Relaxed structures: ZrSiO4

In ZrSiO4, one Si atom in 6 was replaced by Na or Rh. All runs used one cell of 36 atoms, in which the atoms and the lattice relaxed.

Na substituting for Si in ZrSiO4 (I41/amd), 1 in 6, spin-polarized, relaxed in r2SCAN:
36
Lattice="0.0301 6.683 0.0168 6.6834 0.0301 0.0166 3.3338 3.3335 -9.1191" pbc="T T T"
Si 6.786 6.68 -9.063
O 5.494 3.28 -8.768
O 7.928 3.318 -8.696
O 5.536 6.745 -8.002
O 3.512 4.907 -7.862
O 7.973 6.71 -7.927
Si 6.682 3.309 -7.657
Zr 3.402 7.064 -7.453
O 3.361 8.969 -7.32
O 6.721 4.534 -6.56
O 6.682 8.797 -6.513
Na 2.686 3.994 -6.081
Zr 6.716 6.679 -6.065
O 2.178 6.644 -5.586
O 4.599 6.713 -5.617
O 4.395 3.352 -4.826
Zr 6.3 3.31 -4.694
Si 3.403 6.683 -4.489
O 1.773 3.172 -4.298
O 6.685 5.423 -4.203
O 6.651 7.86 -4.128
O 3.394 5.438 -3.45
O 3.431 7.872 -3.379
Si 6.715 6.609 -3.066
Zr 3.465 3.323 -2.967
O 5.609 3.366 -2.631
O 1.481 3.416 -2.287
O 1.284 6.544 -2.031
O 5.501 6.532 -1.978
Si 6.75 3.311 -1.505
Zr 3.41 6.652 -1.505
O 3.488 2.094 -0.996
O 3.531 4.56 -1.033
O 6.615 1.898 -0.738
O 6.696 4.453 -0.379
Zr 6.739 6.597 -0.042

Na substituting for Si in ZrSiO4 (I41/amd), 1 in 6, spin-polarized, relaxed in PBEsol:
36
Lattice="0.0307 6.6674 0.0211 6.6675 0.0307 0.0211 3.3202 3.3202 -9.1135" pbc="T T T"
Si 6.767 6.657 -9.049
O 5.467 3.266 -8.775
O 7.902 3.298 -8.704
O 5.513 6.722 -7.98
O 3.471 4.907 -7.897
O 7.95 6.69 -7.896
Si 6.656 3.295 -7.657
Zr 3.39 7.032 -7.43
O 3.351 8.945 -7.317
O 6.696 4.522 -6.55
O 6.661 8.767 -6.497
Na 2.682 3.977 -6.076
Zr 6.698 6.66 -6.055
O 2.168 6.63 -5.581
O 4.59 6.696 -5.613
O 4.381 3.339 -4.815
Zr 6.294 3.3 -4.702
Si 3.395 6.671 -4.475
O 1.752 3.189 -4.254
O 6.667 5.408 -4.214
O 6.636 7.844 -4.131
O 3.392 5.424 -3.427
O 3.424 7.86 -3.356
Si 6.7 6.59 -3.061
Zr 3.46 3.317 -2.963
O 5.603 3.371 -2.647
O 1.502 3.428 -2.244
O 1.287 6.517 -2.021
O 5.486 6.502 -1.964
Si 6.729 3.308 -1.498
Zr 3.403 6.634 -1.498
O 3.489 2.082 -0.997
O 3.535 4.551 -1.032
O 6.578 1.867 -0.773
O 6.666 4.434 -0.35
Zr 6.72 6.577 -0.033

Na substituting for Si in ZrSiO4 (I41/amd), 1 in 6, spin-polarized, relaxed in r2SCAN+D3(BJ)-ATM:
36
Lattice="0.0316 6.6678 0.0147 6.6696 0.0316 0.0145 3.3306 3.3295 -9.1074" pbc="T T T"
Si 6.777 6.669 -9.055
O 5.487 3.273 -8.757
O 7.918 3.317 -8.685
O 5.527 6.735 -7.996
O 7.963 6.695 -7.921
O 3.522 4.894 -7.839
Si 6.673 3.304 -7.649
Zr 3.399 7.05 -7.448
O 3.358 8.954 -7.305
O 6.712 4.529 -6.554
O 6.675 8.778 -6.508
Na 2.669 3.995 -6.073
Zr 6.707 6.667 -6.061
O 2.175 6.629 -5.582
O 4.595 6.698 -5.612
O 4.383 3.348 -4.828
Zr 6.285 3.306 -4.691
Si 3.4 6.669 -4.487
O 1.771 3.154 -4.298
O 6.677 5.411 -4.199
O 6.639 7.847 -4.125
O 3.387 5.425 -3.449
O 3.429 7.856 -3.38
Si 6.705 6.597 -3.065
Zr 3.458 3.316 -2.966
O 5.595 3.359 -2.631
O 1.476 3.413 -2.289
O 1.287 6.535 -2.03
O 5.492 6.52 -1.979
Si 6.736 3.307 -1.505
Zr 3.405 6.638 -1.507
O 3.479 2.088 -0.998
O 3.527 4.551 -1.035
O 6.6 1.902 -0.731
O 6.683 4.451 -0.383
Zr 0.059 6.556 -0.057

Rh substituting for Si in ZrSiO4 (I41/amd), 1 in 6, spin-polarized, relaxed in r2SCAN:
{"group": "I-4m2", "cell": {"a": 6.646, "c": 18.326}, "sites": [["O", "8i", 0, 0.1821, 0.7733], ["O", "8i", 0, 0.1821, 0.1058], ["O", "8i", 0, 0.1832, 0.4425], ["O", "8i", 0, 0.3127, 0.3242], ["O", "8i", 0, 0.3163, 0.9749], ["O", "8i", 0, 0.3169, 0.6432], ["Rh", "2c", 0, 0.5, 0.25], ["Si", "2b", 0, 0, 0.5], ["Si", "4e", 0, 0, 0.166], ["Si", "4f", 0, 0.5, 0.5843], ["Zr", "2a", 0, 0, 0], ["Zr", "2d", 0, 0.5, 0.75], ["Zr", "4e", 0, 0, 0.3368], ["Zr", "4f", 0, 0.5, 0.0781]]}

Rh substituting for Si in ZrSiO4 (I41/amd), 1 in 6, spin-polarized, relaxed in PBEsol:
{"group": "I-4m2", "cell": {"a": 6.637, "c": 18.273}, "sites": [["O", "8i", 0, 0.1834, 0.8941], ["O", "8i", 0, 0.1841, 0.2254], ["O", "8i", 0, 0.1866, 0.5745], ["O", "8i", 0, 0.3166, 0.6917], ["O", "8i", 0, 0.3176, 0.3551], ["O", "8i", 0, 0.3177, 0.0226], ["Rh", "2b", 0, 0, 0.5], ["Si", "2d", 0, 0.5, 0.75], ["Si", "4e", 0, 0, 0.1656], ["Si", "4f", 0, 0.5, 0.0841], ["Zr", "2a", 0, 0, 0], ["Zr", "2c", 0, 0.5, 0.25], ["Zr", "4e", 0, 0, 0.3281], ["Zr", "4f", 0, 0.5, 0.5863]]}

Rh substituting for Si in ZrSiO4 (I41/amd), 1 in 6, spin-polarized, relaxed in r2SCAN+D3(BJ)-ATM:
{"group": "I-4m2", "cell": {"a": 6.634, "c": 18.307}, "sites": [["O", "8i", 0, 0.1822, 0.7733], ["O", "8i", 0, 0.1823, 0.1058], ["O", "8i", 0, 0.1833, 0.4425], ["O", "8i", 0, 0.3126, 0.3242], ["O", "8i", 0, 0.3161, 0.9748], ["O", "8i", 0, 0.3167, 0.6432], ["Rh", "2c", 0, 0.5, 0.25], ["Si", "2b", 0, 0, 0.5], ["Si", "4e", 0, 0, 0.166], ["Si", "4f", 0, 0.5, 0.5843], ["Zr", "2a", 0, 0, 0], ["Zr", "2d", 0, 0.5, 0.75], ["Zr", "4e", 0, 0, 0.3368], ["Zr", "4f", 0, 0.5, 0.0781]]}

Rh substituting for Si in ZrSiO4 (I41/amd), 1 in 6, spin-polarized, relaxed in HSE06:
{"group": "I-4m2", "cell": {"a": 6.637, "c": 18.25}, "sites": [["O", "8i", 0, 0.1828, 0.8936], ["O", "8i", 0, 0.1833, 0.2252], ["O", "8i", 0, 0.1867, 0.5739], ["O", "8i", 0, 0.3173, 0.6921], ["O", "8i", 0, 0.3182, 0.0231], ["O", "8i", 0, 0.3183, 0.3555], ["Rh", "2b", 0, 0, 0.5], ["Si", "2d", 0, 0.5, 0.75], ["Si", "4e", 0, 0, 0.1657], ["Si", "4f", 0, 0.5, 0.084], ["Zr", "2a", 0, 0, 0], ["Zr", "2c", 0, 0.5, 0.25], ["Zr", "4e", 0, 0, 0.3283], ["Zr", "4f", 0, 0.5, 0.5869]]}
